Relaxed structures: Ni2Si

In Ni2Si, every Ni atom was replaced by Pd or Pt. Each began in the structure of Ni2Si, and the atoms and the lattice relaxed within its symmetry.

Pt2Si (Pnma), held on the lattice of Ni2Si, relaxed in PBEsol (VASP):
{"group": "Pnma", "cell": {"a": 4.905, "b": 3.708, "c": 7.005}, "sites": [["Pt", "4c", 0.0386, 0.75, 0.8045], ["Pt", "4c", 0.1594, 0.75, 0.4341], ["Si", "4c", 0.2011, 0.75, 0.1116]]}
